Relaxed structures: GaBP2

Biaxial strain was applied to GaBP2 in the (11-20) plane. Positive strain is tensile. Indices refer to the conventional cell of the ordered crystal (P3m1). The atoms and the rest of the lattice relaxed, so that the only stress is the imposed one.

GaBP2 (P3m1), relaxed in LDA (GPAW):
{"group": "P3m1", "cell": {"a": 3.48, "c": 11.817}, "sites": [["B", "1a", 0, 0, 0.7328], ["B", "1c", "2/3", "1/3", 0.5131], ["Ga", "1a", 0, 0, 0.2619], ["Ga", "1c", "2/3", "1/3", 0.9815], ["P", "1a", 0, 0, 0.0667], ["P", "1a", 0, 0, 0.5651], ["P", "1c", "2/3", "1/3", 0.3475], ["P", "1c", "2/3", "1/3", 0.7834]]}

GaBP2 (P3m1), -1.6% biaxial strain in the (11-20) plane, relaxed in r2SCAN (VASP):
{"group": "Cm", "cell": {"a": 5.98, "b": 3.533, "c": 11.649, "beta": 90.0}, "sites": [["B", "2a", 0.1665, 0.5, 0.5114], ["B", "2a", 0.4988, 0.5, 0.7342], ["Ga", "2a", 0.002, 0, 0.2614], ["Ga", "2a", 0.1661, 0.5, 0.9843], ["P", "2a", 0.003, 0, 0.0659], ["P", "2a", 0.1652, 0.5, 0.3437], ["P", "2a", 0.1656, 0.5, 0.7862], ["P", "2a", 0.4996, 0.5, 0.5647]]}

GaBP2 (P3m1), -1.6% biaxial strain in the (11-20) plane, relaxed in PBEsol (ABINIT):
{"group": "Cm", "cell": {"a": 5.955, "b": 3.525, "c": 11.643, "beta": 90.0}, "sites": [["B", "2a", 0.1661, 0.5, 0.513], ["B", "2a", 0.4998, 0.5, 0.7344], ["Ga", "2a", 0.0012, 0, 0.2613], ["Ga", "2a", 0.1664, 0.5, 0.9826], ["P", "2a", 0.0006, 0, 0.5648], ["P", "2a", 0.0037, 0, 0.0661], ["P", "2a", 0.1637, 0.5, 0.3452], ["P", "2a", 0.1653, 0.5, 0.7846]]}

GaBP2 (P3m1), -1.6% biaxial strain in the (11-20) plane, relaxed in LDA (GPAW):
{"group": "Cm", "cell": {"a": 5.931, "b": 3.516, "c": 11.629, "beta": 90.0}, "sites": [["B", "2a", 0.166, 0.5, 0.5138], ["B", "2a", 0.4998, 0.5, 0.7337], ["Ga", "2a", 0.0016, 0, 0.2617], ["Ga", "2a", 0.166, 0.5, 0.9812], ["P", "2a", 0.0006, 0, 0.565], ["P", "2a", 0.0037, 0, 0.0663], ["P", "2a", 0.1638, 0.5, 0.3473], ["P", "2a", 0.1652, 0.5, 0.7829]]}

GaBP2 (P3m1), -0.8% biaxial strain in the (11-20) plane, relaxed in r2SCAN (VASP):
{"group": "Cm", "cell": {"a": 6.029, "b": 3.52, "c": 11.744, "beta": 90.0}, "sites": [["B", "2a", 0.1666, 0.5, 0.5112], ["B", "2a", 0.4993, 0.5, 0.7339], ["Ga", "2a", 0.0016, 0, 0.2615], ["Ga", "2a", 0.1659, 0.5, 0.9844], ["P", "2a", 0.0009, 0, 0.0661], ["P", "2a", 0.166, 0.5, 0.7863], ["P", "2a", 0.1666, 0.5, 0.3439], ["P", "2a", 0.4997, 0.5, 0.5648]]}

GaBP2 (P3m1), -0.8% biaxial strain in the (11-20) plane, relaxed in PBEsol (ABINIT):
{"group": "Cm", "cell": {"a": 6.003, "b": 3.508, "c": 11.737, "beta": 90.0}, "sites": [["B", "2a", 0.1664, 0.5, 0.5125], ["B", "2a", 0.4999, 0.5, 0.7339], ["Ga", "2a", 0.0005, 0, 0.2614], ["Ga", "2a", 0.1665, 0.5, 0.9828], ["P", "2a", 0.0003, 0, 0.5648], ["P", "2a", 0.0017, 0, 0.0663], ["P", "2a", 0.1653, 0.5, 0.3453], ["P", "2a", 0.166, 0.5, 0.7849]]}

GaBP2 (P3m1), -0.8% biaxial strain in the (11-20) plane, relaxed in LDA (GPAW):
{"group": "Cm", "cell": {"a": 5.979, "b": 3.499, "c": 11.723, "beta": 90.0}, "sites": [["B", "2a", 0.1663, 0.5, 0.5134], ["B", "2a", 0.5, 0.5, 0.7332], ["Ga", "2a", 0.0007, 0, 0.2618], ["Ga", "2a", 0.1664, 0.5, 0.9813], ["P", "2a", 0.0004, 0, 0.5651], ["P", "2a", 0.002, 0, 0.0665], ["P", "2a", 0.165, 0.5, 0.3474], ["P", "2a", 0.1659, 0.5, 0.7832]]}

GaBP2 (P3m1), +0.8% biaxial strain in the (11-20) plane, relaxed in r2SCAN (VASP):
{"group": "Cm", "cell": {"a": 6.126, "b": 3.498, "c": 11.933, "beta": 90.0}, "sites": [["B", "2a", 0.3334, 0, 0.4892], ["B", "2a", 0.4993, 0.5, 0.2669], ["Ga", "2a", 0.0006, 0, 0.7382], ["Ga", "2a", 0.3333, 0, 0.0155], ["P", "2a", 0.0015, 0, 0.9335], ["P", "2a", 0.3324, 0, 0.6558], ["P", "2a", 0.333, 0, 0.2137], ["P", "2a", 0.4997, 0.5, 0.4351]]}

GaBP2 (P3m1), +0.8% biaxial strain in the (11-20) plane, relaxed in PBEsol (ABINIT):
{"group": "Cm", "cell": {"a": 6.1, "b": 3.479, "c": 11.927, "beta": 90.0}, "sites": [["B", "2a", 0.333, 0, 0.4881], ["B", "2a", 0.4995, 0.5, 0.2669], ["Ga", "2a", 0.001, 0, 0.7383], ["Ga", "2a", 0.3332, 0, 0.017], ["P", "2a", 0.0017, 0, 0.9333], ["P", "2a", 0.3325, 0, 0.6544], ["P", "2a", 0.3328, 0, 0.215], ["P", "2a", 0.4997, 0.5, 0.4351]]}

GaBP2 (P3m1), +0.8% biaxial strain in the (11-20) plane, relaxed in LDA (GPAW):
{"group": "Cm", "cell": {"a": 6.075, "b": 3.465, "c": 11.912, "beta": 90.0}, "sites": [["B", "2a", 0.333, 0, 0.4873], ["B", "2a", 0.4995, 0.5, 0.2676], ["Ga", "2a", 0.0011, 0, 0.738], ["Ga", "2a", 0.3331, 0, 0.0183], ["P", "2a", 0.0017, 0, 0.9331], ["P", "2a", 0.3325, 0, 0.6524], ["P", "2a", 0.3328, 0, 0.2164], ["P", "2a", 0.4997, 0.5, 0.4348]]}

GaBP2 (P3m1), +1.6% biaxial strain in the (11-20) plane, relaxed in r2SCAN (VASP):
{"group": "Cm", "cell": {"a": 6.175, "b": 3.488, "c": 12.028, "beta": 90.0}, "sites": [["B", "2a", 0.3335, 0, 0.4894], ["B", "2a", 0.4985, 0.5, 0.2673], ["Ga", "2a", 0.0012, 0, 0.7379], ["Ga", "2a", 0.3334, 0, 0.0154], ["P", "2a", 0.0031, 0, 0.9334], ["P", "2a", 0.3316, 0, 0.6556], ["P", "2a", 0.3327, 0, 0.2138], ["P", "2a", 0.4993, 0.5, 0.4351]]}

GaBP2 (P3m1), +1.6% biaxial strain in the (11-20) plane, relaxed in PBEsol (ABINIT):
{"group": "Cm", "cell": {"a": 6.148, "b": 3.468, "c": 12.021, "beta": 90.0}, "sites": [["B", "2a", 0.3329, 0, 0.4883], ["B", "2a", 0.4988, 0.5, 0.2673], ["Ga", "2a", 0.0018, 0, 0.7381], ["Ga", "2a", 0.3331, 0, 0.0169], ["P", "2a", 0.0033, 0, 0.9332], ["P", "2a", 0.3317, 0, 0.6542], ["P", "2a", 0.3324, 0, 0.215], ["P", "2a", 0.4993, 0.5, 0.4351]]}

GaBP2 (P3m1), +1.6% biaxial strain in the (11-20) plane, relaxed in LDA (GPAW):
{"group": "Cm", "cell": {"a": 6.123, "b": 3.45, "c": 12.007, "beta": 90.0}, "sites": [["B", "2a", 0.3327, 0, 0.4874], ["B", "2a", 0.4988, 0.5, 0.268], ["Ga", "2a", 0.0024, 0, 0.7378], ["Ga", "2a", 0.3329, 0, 0.0184], ["P", "2a", 0.0034, 0, 0.9329], ["P", "2a", 0.3318, 0, 0.6521], ["P", "2a", 0.3323, 0, 0.2166], ["P", "2a", 0.4991, 0.5, 0.4348]]}

GaBP2 (P3m1), +1.6% biaxial strain in the (11-20) plane, other dimensions held, relaxed in r2SCAN (VASP):
{"group": "Cm", "cell": {"a": 6.175, "b": 3.509, "c": 12.028, "beta": 90.0}, "sites": [["B", "2a", 0.3335, 0, 0.4895], ["B", "2a", 0.4989, 0.5, 0.2673], ["Ga", "2a", 0.0009, 0, 0.7378], ["Ga", "2a", 0.3333, 0, 0.0152], ["P", "2a", 0.0021, 0, 0.9335], ["P", "2a", 0.3322, 0, 0.6558], ["P", "2a", 0.3329, 0, 0.2138], ["P", "2a", 0.4995, 0.5, 0.4351]]}

GaBP2 (P3m1), +1.6% biaxial strain in the (11-20) plane, other dimensions held, relaxed in PBEsol (ABINIT):
{"group": "Cm", "cell": {"a": 6.148, "b": 3.494, "c": 12.021, "beta": 90.0}, "sites": [["B", "2a", 0.3331, 0, 0.4885], ["B", "2a", 0.4991, 0.5, 0.2673], ["Ga", "2a", 0.0011, 0, 0.7379], ["Ga", "2a", 0.3334, 0, 0.0164], ["P", "2a", 0.0023, 0, 0.9333], ["P", "2a", 0.3322, 0, 0.6546], ["P", "2a", 0.3327, 0, 0.2148], ["P", "2a", 0.4995, 0.5, 0.4352]]}

GaBP2 (P3m1), +1.6% biaxial strain in the (11-20) plane, other dimensions held, relaxed in LDA (GPAW):
{"group": "Cm", "cell": {"a": 6.123, "b": 3.48, "c": 12.007, "beta": 90.0}, "sites": [["B", "2a", 0.333, 0, 0.4877], ["B", "2a", 0.4992, 0.5, 0.268], ["Ga", "2a", 0.0014, 0, 0.7376], ["Ga", "2a", 0.3331, 0, 0.0178], ["P", "2a", 0.0022, 0, 0.9331], ["P", "2a", 0.3323, 0, 0.6526], ["P", "2a", 0.3327, 0, 0.2163], ["P", "2a", 0.4994, 0.5, 0.4349]]}
